Relaxed structures: BeCl2

In BeCl2, every Cl atom was replaced by F, Br or I. Each began in the structure of BeCl2, and the atoms and the lattice relaxed within its symmetry.

BeF2 (Ibam), relaxed in PBE+D3(BJ) (GPAW):
{"group": "Ibam", "cell": {"a": 4.416, "b": 7.048, "c": 4.432}, "sites": [["Be", "4a", 0, 0, 0.25], ["F", "8j", 0.1871, 0.1116, 0]]}

BeI2 (Ibam), relaxed in PBE+D3(BJ) (GPAW):
{"group": "Ibam", "cell": {"a": 5.944, "b": 11.275, "c": 5.978}, "sites": [["Be", "4a", 0, 0, 0.25], ["I", "8j", 0.2261, 0.1193, 0]]}
